Relaxed structures: Hf2Ta3Ge4

One point defect at a time was put into Hf2Ta3Ge4: Ta-on-Ge antisite (next to 1 Ge, 3 Hf and 5 Ta); Ge-on-Ta antisite (14-fold site). The perfect cell has 36 atoms. Its lattice was held, and the atoms relaxed.

Hf2Ta3Ge4 (P21/c), relaxed in r2SCAN:
{"group": "P2_1/c", "cell": {"a": 6.95, "b": 6.939, "c": 6.821, "beta": 110.13}, "sites": [["Ge", "4e", 0.0138, 0.1325, 0.6357], ["Ge", "4e", 0.4202, 0.533, 0.6537], ["Hf", "4e", 0.3151, 0.1691, 0.4492], ["Ta", "2a", 0, 0, 0], ["Ta", "4e", 0.2501, 0.6745, 0.2565]]}

Hf2Ta3Ge4 (P21/c), relaxed in PBEsol:
{"group": "P2_1/c", "cell": {"a": 6.915, "b": 6.908, "c": 6.779, "beta": 110.11}, "sites": [["Ge", "4e", 0.0152, 0.1331, 0.6364], ["Ge", "4e", 0.4198, 0.5325, 0.6531], ["Hf", "4e", 0.3156, 0.1686, 0.4493], ["Ta", "2a", 0, 0, 0], ["Ta", "4e", 0.2501, 0.6748, 0.2563]]}

A neutral Ta-on-Ge antisite (next to 1 Ge, 3 Hf and 5 Ta) in Hf2Ta3Ge4 (P21/c), 36-atom cell, relaxed in r2SCAN:
36
Lattice="4.6004 0 6.4057 -2.35 6.9391 6.4029 -2.35 -6.9391 6.4029" pbc="T T T"
Ge -1.427 -0.91 4.062
Ta -0.04 1.219 4.818
Ge 2.049 -0.199 5.41
Hf -0.02 -2.253 6.017
Ta -2.336 6.89 6.384
Hf 2.301 2.327 6.733
Ge 0.236 0.269 7.334
Ge -2.581 4.38 7.272
Ta -2.417 -2.647 7.497
Ta -1.146 -4.857 7.981
Ta 2.284 -1.211 7.952
Ta -1.236 2.25 8.061
Ge 0.786 -3.185 8.602
Ge 0.828 3.72 8.625
Ge 3.636 0.916 8.725
Hf -1.122 -0.986 9.327
Hf -1.244 5.734 9.29
Ta 3.332 3.426 9.673
Hf 1.107 1.191 9.923
Hf 1.131 -5.709 9.964
Ge -3.745 -0.933 10.444
Ge -0.991 -3.677 10.518
Ge -0.97 3.229 10.585
Ta 1.108 -2.26 11.205
Ta -2.403 1.201 11.235
Ta 1.094 4.699 11.181
Ge -0.292 -0.2 11.845
Ge 2.488 -4.364 11.966
Ge 2.44 2.523 11.969
Hf -2.395 -2.321 12.441
Ta 2.243 0.02 12.809
Hf -0.103 2.316 13.159
Ge -2.105 0.121 13.779
Ta -0.02 -1.248 14.299
Ge 1.264 0.933 15.134
Ta 1.075 3.471 15.992

A neutral Ta-on-Ge antisite (next to 1 Ge, 3 Hf and 5 Ta) in Hf2Ta3Ge4 (P21/c), 36-atom cell, relaxed in PBEsol:
36
Lattice="4.5796 0 6.369 -2.3357 6.9079 6.3636 -2.3357 -6.9079 6.3636" pbc="T T T"
Ge -1.412 -0.91 4.043
Ta -0.037 1.212 4.788
Ge 2.043 -0.197 5.38
Hf -0.005 -2.251 5.981
Ta -2.322 6.862 6.344
Hf 2.283 2.315 6.694
Ge -2.555 4.365 7.231
Ge 0.233 0.259 7.29
Ta -2.404 -2.617 7.432
Ta -1.139 -4.817 7.937
Ta 2.278 -1.206 7.905
Ta -1.225 2.237 8.01
Ge 0.798 -3.174 8.558
Ge 0.828 3.7 8.575
Ge 3.618 0.916 8.669
Hf -1.23 5.714 9.235
Hf -1.109 -0.99 9.278
Ta 3.322 3.413 9.611
Hf 1.123 -5.692 9.898
Hf 1.104 1.182 9.861
Ge -3.714 -0.933 10.385
Ge -0.983 -3.662 10.46
Ge -0.96 3.215 10.517
Ta 1.103 -2.248 11.141
Ta 1.095 4.676 11.115
Ta -2.387 1.198 11.168
Ge -0.286 -0.192 11.777
Ge 2.467 -4.352 11.889
Ge 2.426 2.507 11.893
Hf -2.375 -2.313 12.368
Ta 2.234 0.015 12.735
Hf -0.099 2.311 13.079
Ge -2.098 0.124 13.695
Ta -0.02 -1.242 14.22
Ge 1.258 0.932 15.041
Ta 1.076 3.455 15.898

A neutral Ge-on-Ta antisite (14-fold site) in Hf2Ta3Ge4 (P21/c), 36-atom cell, relaxed in r2SCAN:
36
Lattice="4.6004 0 6.4057 -2.35 6.9391 6.4029 -2.35 -6.9391 6.4029" pbc="T T T"
Ta 0 0 0
Ta -1.175 -3.47 3.201
Ge -1.175 3.47 3.201
Ge -1.382 -0.921 4.06
Ta -0.033 1.207 4.838
Ge 2.028 -0.232 5.41
Hf -0.025 -2.297 6.07
Ta -2.35 0 6.403
Hf 2.279 2.274 6.712
Ge -2.552 -2.537 7.268
Ge -2.59 4.378 7.257
Ge 0.213 0.235 7.364
Ta -1.184 -4.7 8.035
Ta 2.281 -1.218 7.966
Ta -1.232 2.25 8.05
Ge 0.867 -3.241 8.636
Ge 0.839 3.696 8.612
Ge 3.637 0.919 8.738
Hf -1.181 -1.14 9.278
Hf -1.231 5.74 9.252
Hf 1.081 1.14 9.933
Hf 1.131 -5.74 9.959
Ge -3.736 -0.919 10.473
Ge -0.939 -3.696 10.6
Ge -0.967 3.241 10.576
Ta 1.133 -2.25 11.161
Ta -2.381 1.218 11.245
Ta 1.084 4.7 11.177
Ge -0.313 -0.235 11.847
Ge 2.452 2.537 11.944
Ge 2.491 -4.378 11.955
Hf -2.378 -2.274 12.5
Hf -0.074 2.297 13.141
Ge -2.128 0.232 13.802
Ta -0.066 -1.207 14.373
Ge 1.283 0.921 15.152

A neutral Ge-on-Ta antisite (14-fold site) in Hf2Ta3Ge4 (P21/c), 36-atom cell, relaxed in PBEsol:
36
Lattice="4.5796 0 6.369 -2.3357 6.9079 6.3636 -2.3357 -6.9079 6.3636" pbc="T T T"
Ta 0 0 0
Ta -1.168 -3.454 3.182
Ge -1.168 3.454 3.182
Ge -1.367 -0.92 4.04
Ta -0.03 1.204 4.808
Ge 2.022 -0.229 5.382
Hf -0.021 -2.291 6.034
Ta -2.336 0 6.364
Hf 2.266 2.268 6.671
Ge -2.53 -2.522 7.227
Ge -2.565 4.362 7.218
Ge 0.214 0.23 7.319
Ta 2.273 -1.214 7.92
Ta -1.176 -4.68 7.988
Ta -1.221 2.238 8
Ge 0.868 -3.23 8.587
Ge 0.84 3.677 8.564
Ge 3.615 0.917 8.682
Hf -1.17 -1.134 9.222
Hf -1.216 5.72 9.199
Hf 1.124 -5.72 9.897
Hf 1.078 1.134 9.875
Ge -3.707 -0.917 10.414
Ge -0.932 -3.677 10.532
Ge -0.959 3.23 10.509
Ta 1.129 -2.238 11.096
Ta 1.084 4.68 11.109
Ta -2.365 1.214 11.177
Ge -0.306 -0.23 11.777
Ge 2.474 -4.362 11.879
Ge 2.438 2.522 11.869
Hf -2.358 -2.268 12.425
Hf -0.071 2.291 13.062
Ge -2.114 0.229 13.714
Ta -0.061 -1.204 14.288
Ge 1.275 0.92 15.056
